Relaxed structures: Cs2HgF5

In Cs2HgF5, one Hg atom in 4 was replaced by Al, Zn or In. All runs used one cell of 32 atoms, in which the atoms and the lattice relaxed.

Cs2HgF5 (P4/mmm), relaxed in r2SCAN+D3(BJ)-ATM+SOC:
{"group": "P4/mmm", "cell": {"a": 6.308, "c": 4.606}, "sites": [["Cs", "2e", 0, 0.5, 0.5], ["F", "1b", 0, 0, 0.5], ["F", "4j", 0.2348, 0.2348, 0], ["Hg", "1a", 0, 0, 0]]}

Cs2HgF5 (P4/mmm), relaxed in HSE06:
{"group": "P4/mmm", "cell": {"a": 6.442, "c": 4.688}, "sites": [["Cs", "2e", 0, 0.5, 0.5], ["F", "1b", 0, 0, 0.5], ["F", "4j", 0.2284, 0.2284, 0], ["Hg", "1a", 0, 0, 0]]}

Cs2HgF5 (P4/mmm), relaxed in HISS:
{"group": "P4/mmm", "cell": {"a": 6.396, "c": 4.663}, "sites": [["Cs", "2e", 0, 0.5, 0.5], ["F", "1b", 0, 0, 0.5], ["F", "4j", 0.2281, 0.2281, 0], ["Hg", "1a", 0, 0, 0]]}

Al substituting for Hg in Cs2HgF5 (P4/mmm), 1 in 4, relaxed in r2SCAN:
{"group": "I4/mmm", "cell": {"a": 12.873, "c": 8.807}, "sites": [["Al", "2a", 0, 0, 0], ["Cs", "16n", 0, 0.2453, 0.2412], ["F", "4d", 0, 0.5, 0.25], ["F", "4e", 0, 0, 0.2117], ["F", "8h", 0.0993, 0.0993, 0], ["F", "8h", 0.1142, 0.1142, 0.5], ["F", "16l", 0.1159, 0.3829, 0.5], ["Hg", "2b", 0, 0, 0.5], ["Hg", "4c", 0, 0.5, 0]]}

Al substituting for Hg in Cs2HgF5 (P4/mmm), 1 in 4, relaxed in PBEsol:
{"group": "I4/mmm", "cell": {"a": 12.818, "c": 8.765}, "sites": [["Al", "2a", 0, 0, 0], ["Cs", "16n", 0, 0.2449, 0.2407], ["F", "4d", 0, 0.5, 0.25], ["F", "4e", 0, 0, 0.2127], ["F", "8h", 0.1002, 0.1002, 0], ["F", "8h", 0.1147, 0.1147, 0.5], ["F", "16l", 0.1167, 0.3828, 0.5], ["Hg", "2b", 0, 0, 0.5], ["Hg", "4c", 0, 0.5, 0]]}

Al substituting for Hg in Cs2HgF5 (P4/mmm), 1 in 4, relaxed in r2SCAN+D3(BJ)-ATM+SOC:
{"group": "I4/mmm", "cell": {"a": 12.771, "c": 8.801}, "sites": [["Al", "2a", 0, 0, 0], ["Cs", "16n", 0, 0.2456, 0.2414], ["F", "4d", 0, 0.5, 0.25], ["F", "4e", 0, 0, 0.2117], ["F", "8h", 0.1, 0.1, 0], ["F", "8h", 0.1148, 0.1148, 0.5], ["F", "16l", 0.1165, 0.3823, 0.5], ["Hg", "2b", 0, 0, 0.5], ["Hg", "4c", 0, 0.5, 0]]}

Al substituting for Hg in Cs2HgF5 (P4/mmm), 1 in 4, relaxed in HSE06:
{"group": "I4/mmm", "cell": {"a": 12.989, "c": 9.054}, "sites": [["Al", "2a", 0, 0, 0], ["Cs", "16n", 0, 0.2394, 0.2467], ["F", "4d", 0, 0.5, 0.25], ["F", "4e", 0, 0, 0.2053], ["F", "8h", 0.0987, 0.0987, 0], ["F", "8h", 0.1181, 0.1181, 0.5], ["F", "16l", 0.1103, 0.3895, 0], ["Hg", "2b", 0, 0, 0.5], ["Hg", "4c", 0, 0.5, 0]]}

Al substituting for Hg in Cs2HgF5 (P4/mmm), 1 in 4, relaxed in HISS:
{"group": "I4/mmm", "cell": {"a": 12.966, "c": 8.995}, "sites": [["Al", "2a", 0, 0, 0], ["Cs", "16n", 0, 0.2365, 0.2506], ["F", "4d", 0, 0.5, 0.25], ["F", "4e", 0, 0, 0.2062], ["F", "8h", 0.0985, 0.0985, 0], ["F", "8h", 0.1197, 0.1197, 0.5], ["F", "16l", 0.1081, 0.3913, 0], ["Hg", "2b", 0, 0, 0.5], ["Hg", "4c", 0, 0.5, 0]]}

Zn substituting for Hg in Cs2HgF5 (P4/mmm), 1 in 4, relaxed in r2SCAN:
{"group": "I4/mmm", "cell": {"a": 12.758, "c": 8.972}, "sites": [["Cs", "16n", 0, 0.2436, 0.2398], ["F", "4d", 0, 0.5, 0.25], ["F", "4e", 0, 0, 0.2334], ["F", "8h", 0.1073, 0.1073, 0], ["F", "8h", 0.1149, 0.1149, 0.5], ["F", "16l", 0.1155, 0.3836, 0.5], ["Hg", "2b", 0, 0, 0.5], ["Hg", "4c", 0, 0.5, 0], ["Zn", "2a", 0, 0, 0]]}

Zn substituting for Hg in Cs2HgF5 (P4/mmm), 1 in 4, relaxed in PBEsol:
{"group": "I4/mmm", "cell": {"a": 12.736, "c": 8.899}, "sites": [["Cs", "16n", 0, 0.2428, 0.2386], ["F", "4d", 0, 0.5, 0.25], ["F", "4e", 0, 0, 0.2335], ["F", "8h", 0.1081, 0.1081, 0], ["F", "8h", 0.1153, 0.1153, 0.5], ["F", "16l", 0.1161, 0.3837, 0.5], ["Hg", "2b", 0, 0, 0.5], ["Hg", "4c", 0, 0.5, 0], ["Zn", "2a", 0, 0, 0]]}

Zn substituting for Hg in Cs2HgF5 (P4/mmm), 1 in 4, relaxed in r2SCAN+D3(BJ)-ATM+SOC:
{"group": "I4/mmm", "cell": {"a": 12.628, "c": 8.999}, "sites": [["Cs", "16n", 0, 0.2436, 0.2393], ["F", "4d", 0, 0.5, 0.25], ["F", "4e", 0, 0, 0.2338], ["F", "8h", 0.1084, 0.1084, 0], ["F", "8h", 0.1154, 0.1154, 0.5], ["F", "16l", 0.1159, 0.3829, 0.5], ["Hg", "2b", 0, 0, 0.5], ["Hg", "4c", 0, 0.5, 0], ["Zn", "2a", 0, 0, 0]]}

Zn substituting for Hg in Cs2HgF5 (P4/mmm), 1 in 4, relaxed in HSE06:
{"group": "I4/mmm", "cell": {"a": 12.961, "c": 9.203}, "sites": [["Cs", "16n", 0, 0.2365, 0.2303], ["F", "4d", 0, 0.5, 0.25], ["F", "4e", 0, 0, 0.2341], ["F", "8h", 0.1105, 0.1105, 0], ["F", "8h", 0.1124, 0.1124, 0.5], ["F", "16l", 0.1094, 0.3903, 0.5], ["Hg", "2b", 0, 0, 0.5], ["Hg", "4c", 0, 0.5, 0], ["Zn", "2a", 0, 0, 0]]}

Zn substituting for Hg in Cs2HgF5 (P4/mmm), 1 in 4, relaxed in HISS:
{"group": "I4/mmm", "cell": {"a": 13.207, "c": 9.054}, "sites": [["Cs", "16n", 0, 0.2235, 0.2438], ["F", "4d", 0, 0.5, 0.25], ["F", "4e", 0, 0, 0.2317], ["F", "8h", 0.1085, 0.1085, 0], ["F", "8h", 0.1196, 0.1196, 0.5], ["F", "16l", 0.1019, 0.3979, 0.5], ["Hg", "2b", 0, 0, 0.5], ["Hg", "4c", 0, 0.5, 0], ["Zn", "2a", 0, 0, 0]]}

In substituting for Hg in Cs2HgF5 (P4/mmm), 1 in 4, relaxed in r2SCAN:
{"group": "I4/mmm", "cell": {"a": 12.923, "c": 9.008}, "sites": [["Cs", "16n", 0, 0.2497, 0.245], ["F", "4d", 0, 0.5, 0.25], ["F", "4e", 0, 0, 0.2327], ["F", "8h", 0.1132, 0.1132, 0], ["F", "8h", 0.114, 0.114, 0.5], ["F", "16l", 0.1148, 0.3838, 0.5], ["Hg", "2b", 0, 0, 0.5], ["Hg", "4c", 0, 0.5, 0], ["In", "2a", 0, 0, 0]]}

In substituting for Hg in Cs2HgF5 (P4/mmm), 1 in 4, relaxed in PBEsol:
{"group": "I4/mmm", "cell": {"a": 12.876, "c": 8.961}, "sites": [["Cs", "16n", 0, 0.2494, 0.2444], ["F", "4d", 0, 0.5, 0.25], ["F", "4e", 0, 0, 0.2336], ["F", "8h", 0.1139, 0.1139, 0], ["F", "8h", 0.1144, 0.1144, 0.5], ["F", "16l", 0.1154, 0.3835, 0.5], ["Hg", "2b", 0, 0, 0.5], ["Hg", "4c", 0, 0.5, 0], ["In", "2a", 0, 0, 0]]}

In substituting for Hg in Cs2HgF5 (P4/mmm), 1 in 4, relaxed in r2SCAN+D3(BJ)-ATM+SOC:
{"group": "I4/mmm", "cell": {"a": 12.801, "c": 9.018}, "sites": [["Cs", "16n", 0, 0.2498, 0.2451], ["F", "4d", 0, 0.5, 0.25], ["F", "4e", 0, 0, 0.2325], ["F", "8h", 0.1142, 0.1142, 0], ["F", "8h", 0.1147, 0.1147, 0.5], ["F", "16l", 0.1154, 0.3833, 0.5], ["Hg", "2b", 0, 0, 0.5], ["Hg", "4c", 0, 0.5, 0], ["In", "2a", 0, 0, 0]]}

In substituting for Hg in Cs2HgF5 (P4/mmm), 1 in 4, relaxed in HSE06:
{"group": "I4/mmm", "cell": {"a": 13.081, "c": 9.177}, "sites": [["Cs", "16n", 0, 0.2493, 0.2443], ["F", "4d", 0, 0.5, 0.25], ["F", "4e", 0, 0, 0.2295], ["F", "8h", 0.1119, 0.1119, 0], ["F", "8h", 0.1126, 0.1126, 0.5], ["F", "16l", 0.1117, 0.3874, 0.5], ["Hg", "2b", 0, 0, 0.5], ["Hg", "4c", 0, 0.5, 0], ["In", "2a", 0, 0, 0]]}

In substituting for Hg in Cs2HgF5 (P4/mmm), 1 in 4, relaxed in HISS:
{"group": "I4/mmm", "cell": {"a": 13.082, "c": 9.116}, "sites": [["Cs", "16n", 0, 0.2397, 0.2578], ["F", "4d", 0, 0.5, 0.25], ["F", "4e", 0, 0, 0.2292], ["F", "8h", 0.1112, 0.1112, 0], ["F", "8h", 0.1198, 0.1198, 0.5], ["F", "16l", 0.1073, 0.3927, 0.5], ["Hg", "2b", 0, 0, 0.5], ["Hg", "4c", 0, 0.5, 0], ["In", "2a", 0, 0, 0]]}
